Relaxed structures: TiRu6Si5

A uniaxial stress strained TiRu6Si5 along [010]. Positive strain is tensile. Indices refer to the conventional cell of the ordered crystal (Cmmm). The atoms and the rest of the lattice relaxed, so that the only stress is the imposed one.

TiRu6Si5 (Cmmm), relaxed in PBEsol:
{"group": "Cmmm", "cell": {"a": 4.138, "b": 12.439, "c": 5.858}, "sites": [["Ru", "4l", 0, 0.5, 0.2583], ["Ru", "8n", 0, 0.1694, 0.2533], ["Si", "2d", 0, 0, 0.5], ["Si", "4i", 0, 0.3362, 0], ["Si", "4j", 0, 0.3333, 0.5], ["Ti", "2a", 0, 0, 0]]}

TiRu6Si5 (Cmmm), relaxed in HSE06:
{"group": "Cmmm", "cell": {"a": 4.124, "b": 12.426, "c": 5.84}, "sites": [["Ru", "4l", 0, 0.5, 0.258], ["Ru", "8n", 0, 0.1694, 0.2535], ["Si", "2d", 0, 0, 0.5], ["Si", "4i", 0, 0.3357, 0], ["Si", "4j", 0, 0.3332, 0.5], ["Ti", "2a", 0, 0, 0]]}

TiRu6Si5 (Cmmm), -1% uniaxial strain along [010], relaxed in r2SCAN:
{"group": "Cmmm", "cell": {"a": 4.167, "b": 12.342, "c": 5.876}, "sites": [["Ru", "4l", 0, 0.5, 0.2582], ["Ru", "8n", 0, 0.1697, 0.2535], ["Si", "2d", 0, 0, 0.5], ["Si", "4i", 0, 0.3356, 0], ["Si", "4j", 0, 0.3333, 0.5], ["Ti", "2a", 0, 0, 0]]}

TiRu6Si5 (Cmmm), -1% uniaxial strain along [010], relaxed in PBEsol:
{"group": "Cmmm", "cell": {"a": 4.159, "b": 12.314, "c": 5.867}, "sites": [["Ru", "4l", 0, 0.5, 0.2581], ["Ru", "8n", 0, 0.1696, 0.2533], ["Si", "2d", 0, 0, 0.5], ["Si", "4i", 0, 0.336, 0], ["Si", "4j", 0, 0.3334, 0.5], ["Ti", "2a", 0, 0, 0]]}

TiRu6Si5 (Cmmm), -1% uniaxial strain along [010], relaxed in HSE06:
{"group": "Cmmm", "cell": {"a": 4.146, "b": 12.301, "c": 5.848}, "sites": [["Ru", "4l", 0, 0.5, 0.2578], ["Ru", "8n", 0, 0.1695, 0.2536], ["Si", "2d", 0, 0, 0.5], ["Si", "4i", 0, 0.3353, 0], ["Si", "4j", 0, 0.3333, 0.5], ["Ti", "2a", 0, 0, 0]]}

TiRu6Si5 (Cmmm), -0.5% uniaxial strain along [010], relaxed in r2SCAN:
{"group": "Cmmm", "cell": {"a": 4.156, "b": 12.405, "c": 5.871}, "sites": [["Ru", "4l", 0, 0.5, 0.2583], ["Ru", "8n", 0, 0.1696, 0.2535], ["Si", "2d", 0, 0, 0.5], ["Si", "4i", 0, 0.3357, 0], ["Si", "4j", 0, 0.3333, 0.5], ["Ti", "2a", 0, 0, 0]]}

TiRu6Si5 (Cmmm), -0.5% uniaxial strain along [010], relaxed in PBEsol:
{"group": "Cmmm", "cell": {"a": 4.148, "b": 12.377, "c": 5.862}, "sites": [["Ru", "4l", 0, 0.5, 0.2582], ["Ru", "8n", 0, 0.1695, 0.2533], ["Si", "2d", 0, 0, 0.5], ["Si", "4i", 0, 0.3361, 0], ["Si", "4j", 0, 0.3333, 0.5], ["Ti", "2a", 0, 0, 0]]}

TiRu6Si5 (Cmmm), -0.5% uniaxial strain along [010], relaxed in HSE06:
{"group": "Cmmm", "cell": {"a": 4.135, "b": 12.363, "c": 5.844}, "sites": [["Ru", "4l", 0, 0.5, 0.2579], ["Ru", "8n", 0, 0.1694, 0.2535], ["Si", "2d", 0, 0, 0.5], ["Si", "4i", 0, 0.3355, 0], ["Si", "4j", 0, 0.3332, 0.5], ["Ti", "2a", 0, 0, 0]]}

TiRu6Si5 (Cmmm), +0.5% uniaxial strain along [010], relaxed in r2SCAN:
{"group": "Cmmm", "cell": {"a": 4.136, "b": 12.529, "c": 5.863}, "sites": [["Ru", "4l", 0, 0.5, 0.2584], ["Ru", "8n", 0, 0.1695, 0.2534], ["Si", "2d", 0, 0, 0.5], ["Si", "4i", 0, 0.3361, 0], ["Si", "4j", 0, 0.3332, 0.5], ["Ti", "2a", 0, 0, 0]]}

TiRu6Si5 (Cmmm), +0.5% uniaxial strain along [010], relaxed in PBEsol:
{"group": "Cmmm", "cell": {"a": 4.128, "b": 12.501, "c": 5.853}, "sites": [["Ru", "4l", 0, 0.5, 0.2583], ["Ru", "8n", 0, 0.1694, 0.2532], ["Si", "2d", 0, 0, 0.5], ["Si", "4i", 0, 0.3364, 0], ["Si", "4j", 0, 0.3332, 0.5], ["Ti", "2a", 0, 0, 0]]}

TiRu6Si5 (Cmmm), +0.5% uniaxial strain along [010], relaxed in HSE06:
{"group": "Cmmm", "cell": {"a": 4.114, "b": 12.487, "c": 5.836}, "sites": [["Ru", "4l", 0, 0.5, 0.258], ["Ru", "8n", 0, 0.1693, 0.2535], ["Si", "2d", 0, 0, 0.5], ["Si", "4i", 0, 0.3359, 0], ["Si", "4j", 0, 0.3332, 0.5], ["Ti", "2a", 0, 0, 0]]}

TiRu6Si5 (Cmmm), +1% uniaxial strain along [010], relaxed in r2SCAN:
{"group": "Cmmm", "cell": {"a": 4.126, "b": 12.592, "c": 5.859}, "sites": [["Ru", "4l", 0, 0.5, 0.2585], ["Ru", "8n", 0, 0.1694, 0.2534], ["Si", "2d", 0, 0, 0.5], ["Si", "4i", 0, 0.3362, 0], ["Si", "4j", 0, 0.3332, 0.5], ["Ti", "2a", 0, 0, 0]]}

TiRu6Si5 (Cmmm), +1% uniaxial strain along [010], relaxed in PBEsol:
{"group": "Cmmm", "cell": {"a": 4.119, "b": 12.563, "c": 5.849}, "sites": [["Ru", "4l", 0, 0.5, 0.2584], ["Ru", "8n", 0, 0.1693, 0.2532], ["Si", "2d", 0, 0, 0.5], ["Si", "4i", 0, 0.3366, 0], ["Si", "4j", 0, 0.3332, 0.5], ["Ti", "2a", 0, 0, 0]]}

TiRu6Si5 (Cmmm), +1% uniaxial strain along [010], relaxed in HSE06:
{"group": "Cmmm", "cell": {"a": 4.104, "b": 12.549, "c": 5.833}, "sites": [["Ru", "4l", 0, 0.5, 0.2581], ["Ru", "8n", 0, 0.1692, 0.2534], ["Si", "2d", 0, 0, 0.5], ["Si", "4i", 0, 0.3361, 0], ["Si", "4j", 0, 0.3331, 0.5], ["Ti", "2a", 0, 0, 0]]}

TiRu6Si5 (Cmmm), +1% uniaxial strain along [010], other dimensions held, relaxed in r2SCAN:
{"group": "Cmmm", "cell": {"a": 4.146, "b": 12.592, "c": 5.867}, "sites": [["Ru", "4l", 0, 0.5, 0.2584], ["Ru", "8n", 0, 0.1695, 0.2534], ["Si", "2d", 0, 0, 0.5], ["Si", "4i", 0, 0.3362, 0], ["Si", "4j", 0, 0.3332, 0.5], ["Ti", "2a", 0, 0, 0]]}

TiRu6Si5 (Cmmm), +1% uniaxial strain along [010], other dimensions held, relaxed in PBEsol:
{"group": "Cmmm", "cell": {"a": 4.138, "b": 12.563, "c": 5.858}, "sites": [["Ru", "4l", 0, 0.5, 0.2583], ["Ru", "8n", 0, 0.1694, 0.2532], ["Si", "2d", 0, 0, 0.5], ["Si", "4i", 0, 0.3365, 0], ["Si", "4j", 0, 0.3332, 0.5], ["Ti", "2a", 0, 0, 0]]}

TiRu6Si5 (Cmmm), +1% uniaxial strain along [010], other dimensions held, relaxed in HSE06:
{"group": "Cmmm", "cell": {"a": 4.125, "b": 12.549, "c": 5.84}, "sites": [["Ru", "4l", 0, 0.5, 0.258], ["Ru", "8n", 0, 0.1692, 0.2534], ["Si", "2d", 0, 0, 0.5], ["Si", "4i", 0, 0.3361, 0], ["Si", "4j", 0, 0.3331, 0.5], ["Ti", "2a", 0, 0, 0]]}
